Relaxed structures: KBe2BO3F2

One point defect at a time was put into KBe2BO3F2: Be vacancy; F vacancy; K vacancy. The perfect cell has 36 atoms. Its lattice was held, and the atoms relaxed.

A neutral Be vacancy in KBe2BO3F2 (R32), 36-atom cell, spin-polarized, relaxed in PBEsol (VASP):
35
Lattice="0 -5.1178 -6.2675 -4.4322 2.5589 -6.2675 4.4322 2.5589 -6.2675" pbc="T T T"
K 0.064 -0.052 -18.615
B -2.01 -1.191 -15.383
F -1.621 -0.739 -14.077
K -0.048 -2.516 -12.611
F 1.798 -0.907 -11.578
F -0.025 2.277 -11.598
F -2.158 -1.232 -11.385
O 2.742 -2.723 -10.086
Be 2.152 -1.2 -10.112
Be 0.029 2.506 -10.08
Be -2.146 -1.275 -9.866
O 1.007 3.793 -9.839
O 3.13 -0.015 -9.512
B -4.367 -0.003 -9.381
O -3.678 1.208 -9.389
O 0.767 1.202 -9.361
O -1.418 2.644 -9.39
O -1.442 -2.637 -9.329
O -1.298 0.01 -9.262
B 0.076 0.014 -9.275
O 0.952 -3.811 -9.239
O 0.772 -1.172 -9.203
O -3.621 -1.132 -9.218
Be -2.142 1.328 -8.781
Be 2.315 1.268 -8.845
Be 0.06 -2.551 -8.675
F 2.366 1.24 -7.322
F -0.049 -2.579 -7.15
F -2.216 1.349 -7.244
K -2.117 -1.127 -6.307
K 2.134 -1.262 -6.227
F 0.106 0.145 -5.2
Be 0.131 0.058 -3.677
B -2.115 1.301 -3.225
O -1.424 0.101 -3.117

A neutral F vacancy in KBe2BO3F2 (R32), 36-atom cell, spin-polarized, relaxed in PBEsol (VASP):
{"group": "R3", "cell": {"a": 8.864, "c": 18.802}, "sites": [["B", "3a", 0, 0, 0.4996], ["B", "9b", 0, 0.5006, 0.4998], ["Be", "3a", 0, 0, 0.1934], ["Be", "3a", 0, 0, 0.805], ["Be", "9b", 0.0011, 0.5006, 0.1977], ["Be", "9b", 0.1666, 0.8326, 0.1354], ["F", "3a", 0, 0, 0.7234], ["F", "9b", 0.0036, 0.5032, 0.2791], ["F", "9b", 0.167, 0.8322, 0.054], ["K", "3a", 0, 0, 0.9987], ["K", "9b", 0.1696, 0.3397, 0.335], ["O", "9b", 0.0006, 0.6558, 0.4994], ["O", "9b", 0.012, 0.1786, 0.8352], ["O", "9b", 0.1552, 0.0003, 0.4998], ["O", "9b", 0.1676, 0.4889, 0.8317]]}

A neutral K vacancy in KBe2BO3F2 (R32), 36-atom cell, spin-polarized, relaxed in PBEsol (VASP):
{"group": "R32", "cell": {"a": 8.864, "c": 18.802}, "sites": [["B", "3b", 0, 0, 0.5], ["B", "9e", 0, 0.498, 0.5], ["Be", "6c", 0, 0, 0.1939], ["Be", "18f", 0.0002, 0.5019, 0.8015], ["F", "6c", 0, 0, 0.275], ["F", "18f", 0.0257, 0.5137, 0.2781], ["K", "9d", 0, 0.4994, 0], ["O", "9e", 0, 0.1548, 0.5], ["O", "9e", 0, 0.6534, 0.5], ["O", "18f", 0.0101, 0.1782, 0.8358]]}
